Relaxed structures: CoNiSi2

One point defect at a time was put into strained CoNiSi2: Ni-on-Si antisite (site 1 of 2); Si vacancy (site 2 of 2); Si-on-Co antisite. The perfect cell has 32 atoms. Its lattice was held, and the atoms relaxed.

CoNiSi2 (Pmn21), under -1.5% of biaxial strain in the (100) plane (on the ordered crystal's own axes), relaxed in PBEsol:
{"group": "Pmn2_1", "cell": {"a": 3.224, "b": 5.088, "c": 5.634}, "sites": [["Co", "2a", 0, 0.7568, 0.8067], ["Ni", "2a", 0, 0.2585, 0.6917], ["Si", "2a", 0, 0.4297, 0.0791], ["Si", "2a", 0, 0.9354, 0.4225]]}

A neutral Ni-on-Si antisite (site 1 of 2) in CoNiSi2 (Pmn21), under -1.5% of biaxial strain in the (100) plane (on the ordered crystal's own axes), 32-atom cell, spin-polarized, relaxed in PBEsol:
32
Lattice="-5.088 -5.6335 0 5.088 -5.6335 0 5.088 0 6.4485" pbc="T T T"
Ni -1.318 -9.543 0
Ni 0.427 -7.932 0
Si -2.147 -6.182 0
Si 2.881 -6.131 0
Co -3.845 -4.619 0
Co 1.234 -4.57 0
Ni -1.32 -3.93 0
Si 0.29 -2.378 0
Si 2.114 -8.834 1.534
Si -0.32 -5.225 1.605
Si 4.745 -5.191 1.612
Si 2.184 -3.282 1.616
Ni 1.304 -1.101 1.616
Co -1.245 -7.381 1.716
Co 3.851 -7.349 1.68
Ni 1.373 -6.646 1.722
Ni 3.758 -9.531 3.18
Si 0.352 -8.039 3.217
Si 5.44 -8.039 3.232
Si -2.186 -6.028 3.188
Co 6.32 -4.52 3.182
Si 2.902 -6.028 3.26
Co 1.232 -4.52 3.267
Ni 3.758 -3.898 3.269
Co 3.843 -7.381 4.732
Ni 6.461 -6.646 4.727
Si 2.184 -8.916 4.833
Ni 1.304 -6.735 4.833
Si -0.343 -5.191 4.837
Si 4.768 -5.225 4.843
Co 3.851 -1.715 4.768
Si 2.114 -3.201 4.915

A neutral Si vacancy (site 2 of 2) in CoNiSi2 (Pmn21), under -1.5% of biaxial strain in the (100) plane (on the ordered crystal's own axes), 32-atom cell, relaxed in PBEsol:
31
Lattice="-5.088 -5.6335 0 5.088 -5.6335 0 5.088 0 6.4485" pbc="T T T"
Si 2.892 -6.1 0.012
Si -2.199 -6.049 0.013
Co 1.241 -4.521 0.031
Si 0.393 -8.056 0.073
Co -3.885 -4.556 0.061
Co 3.844 -7.35 1.612
Co -1.228 -7.348 1.612
Ni 1.283 -6.676 1.612
Si -0.368 -5.152 1.612
Si 4.733 -5.234 1.612
Si 2.196 -3.23 1.612
Ni 1.322 -1.077 1.612
Si 0.393 -8.056 3.152
Si 5.41 -8.005 3.237
Si 2.892 -6.1 3.212
Co 6.291 -4.556 3.164
Co 1.241 -4.521 3.193
Ni 3.767 -3.908 3.231
Si 2.889 -0.416 3.211
Ni 3.771 -9.54 3.266
Si 2.175 -8.916 4.803
Ni 1.32 -6.731 4.807
Si -0.29 -5.186 4.847
Si 4.798 -5.186 4.826
Co 3.86 -1.719 4.795
Co 3.86 -7.353 4.878
Ni 6.408 -6.731 4.866
Si 2.175 -3.282 4.87
Ni 3.767 -9.542 6.442
Ni 3.771 -3.907 6.407
Si 5.41 -2.371 6.436

A neutral Si-on-Co antisite in CoNiSi2 (Pmn21), under -1.5% of biaxial strain in the (100) plane (on the ordered crystal's own axes), 32-atom cell, relaxed in PBEsol:
32
Lattice="-5.088 -5.6335 0 5.088 -5.6335 0 5.088 0 6.4485" pbc="T T T"
Ni -1.325 -9.507 0.021
Si 0.335 -8.006 0.002
Si -2.217 -6.103 0.038
Ni -1.315 -3.846 0.137
Si 2.01 -9.082 1.612
Co -1.254 -7.381 1.612
Si 3.825 -7.404 1.612
Ni 1.398 -6.768 1.612
Si -0.259 -5.259 1.612
Si 4.86 -5.043 1.612
Si 2.13 -3.289 1.612
Ni 1.212 -1.122 1.612
Ni 3.773 -9.48 3.087
Si 0.335 -8.006 3.222
Ni 3.763 -3.873 3.204
Si 2.871 -0.47 3.187
Si 2.911 -5.999 3.322
Co 1.225 -4.543 3.303
Si 5.496 -8.049 3.357
Co 6.316 -4.578 3.355
Si 2.261 -8.872 4.809
Ni 1.313 -6.692 4.802
Si -0.384 -5.182 4.786
Co 3.863 -1.717 4.798
Co 3.863 -7.35 4.875
Ni 6.401 -6.692 4.871
Si 4.704 -5.182 4.887
Si 2.261 -3.239 4.864
Co 1.228 -4.578 6.318
Si 5.496 -2.416 6.316
Si 7.999 -5.999 6.35
Co 6.313 -4.543 6.37
